W3VSi8 (P2/m)

W3VSi8 was built from W3MoSi8 (P2/m; itself made from WSi2 by substitution) by replacing Mo by V.

Method
The geometry is from r2SCAN (VASP, 500 eV cutoff) under symmetry constraints. Values from PBEsol (GPAW) and the machine-learned potential PET-OMAD-S follow a separate relaxation.

Computing times, on virtual CPUs of a shared server
Method | k-points | One run
r2SCAN (VASP) | 7×7×4 | not given
r2SCAN (GPAW) | 7×7×4 | 6.3 min on 8 CPUs
PBEsol (GPAW) | 7×7×4 | 2.4 min on 6 CPUs
MS2 (GPAW) | 7×7×4 | 6 min on 8 CPUs
PET-OMAD-S | n/a | under 1 s on 1 CPU
One run is the wall time to compute the 12-atom cell from scratch, at fixed geometry with those k-points, plus any analysis of its bands, orbitals and charges, which differs between methods.

The density of states is a broadened average over interpolated bands, and can be 20% or more from the value at the Fermi level itself.

Structure
data_W3VSi8
_symmetry_space_group_name_H-M 'P2/m'
_symmetry_Int_Tables_number 10
_cell_length_a 4.503
_cell_length_b 4.511
_cell_length_c 7.815
_cell_angle_alpha 90
_cell_angle_beta 90.15
_cell_angle_gamma 90
loop_
_atom_site_label
_atom_site_fract_x
_atom_site_fract_y
_atom_site_fract_z
Si1 0.2432 0 0.5814
Si2 0.7505 0 0.083
Si3 0.5004 0.5 0.3384
Si4 0.0001 0.5 0.1727
V1 0 0.5 0.5
W1 0.2518 0 0.2501
W2 0.5 0.5 0

Properties
Property | r2SCAN | PBEsol | PET-OMAD-S
Formation energy (eV/atom) | −0.332 | −0.466 | −0.475
Volume per atom (Å³) | 13.23 | 13.23 | 13.18
Bulk modulus (GPa) | n/a | n/a | 206
Density of states within 0.4 eV of E_F (states/eV per atom) | 0.23 | 0.24 | n/a

It has no band gap in r2SCAN, and the states at the Fermi level are mainly W d and V d.

Stability
At 0 K, PET-OMAD-S finds no imaginary vibration in a supercell of 48 atoms.